AgCu2Sb4 (R-3m)

AgCu2Sb4 was derived from AgCu2Sn4 (R-3m) by replacing Sn by Sb.

How was it computed?
The geometry is from r2SCAN (our DFT code, 500 eV cutoff) under symmetry constraints. Values from the hybrid HSE06 (our DFT code) and PBEsol (our DFT code) follow a separate relaxation.

Computing times, on virtual CPUs of a shared AMD EPYC server
Method | k-points | One run
r2SCAN (our DFT code) | 11×11×11 | 2.7 min on 1 CPU
PBEsol (our DFT code) | 11×11×11 | 2 min on 1 CPU
mBEEF (VASP) | 11×11×11 | not given
r2SCAN+SOC (our DFT code) | 11×11×11 | 96 s on 4 CPUs
HISS (our DFT code) | 9×9×9 | 42 s on 16 CPUs
HSE06 (our DFT code) | 9×9×9 | 42 s on 16 CPUs
One run is the wall time to compute the 7-atom cell from scratch, at fixed geometry with those k-points, plus any analysis of its bands, orbitals and charges, which differs between methods.

HSE06 tends to make a metal's bands too wide and its moments too large, so a GGA is often nearer to measurement. The density of states is a broadened average over interpolated bands, and can be 20% or more from the value at the Fermi level itself.

Where are the atoms?
The crystal is trigonal (R-3m). Its primitive cell in POSCAR format:
AgCu2Sb4
1.0
4.2094 0 0
-2.1047 -3.6454 0
0 2.4303 -10.2623
Cu Ag Sb
2 1 4
Direct
0.9096 0.8192 0.7288
0.0904 0.1808 0.2712
0 0 0
0.7965 0.5931 0.3896
0.2035 0.4069 0.6104
0.6131 0.2262 0.8393
0.3869 0.7738 0.1607

What is known of its stability?
At 0 K, r2SCAN finds almost no stiffness against one strain, though PBEsol finds no imaginary vibration at the zone centre. In r2SCAN it is unstable against its elements.

What does the calculation predict?
Property | Method and value
Formation energy (eV/atom) | r2SCAN gives 0.132, HSE06 gives 0.102, PBEsol gives 0.085
Volume per atom (Å³) | r2SCAN gives 22.50, HSE06 gives 22.45, PBEsol gives 21.77
Bulk modulus (GPa) | PBEsol gives 79
Density of states at E_F (states/eV per atom) | r2SCAN gives 0.48, HSE06 gives 0.41, PBEsol gives 0.48
Shear modulus (GPa) | PBEsol gives 11
Debye temperature from elasticity (K) | PBEsol gives 146

It has no band gap in r2SCAN. It has none in HISS or HSE06 either. With 14×14×14 k-points in place of 11×11×11, r2SCAN gives a density of states at E_F of 0.44 states/eV per atom.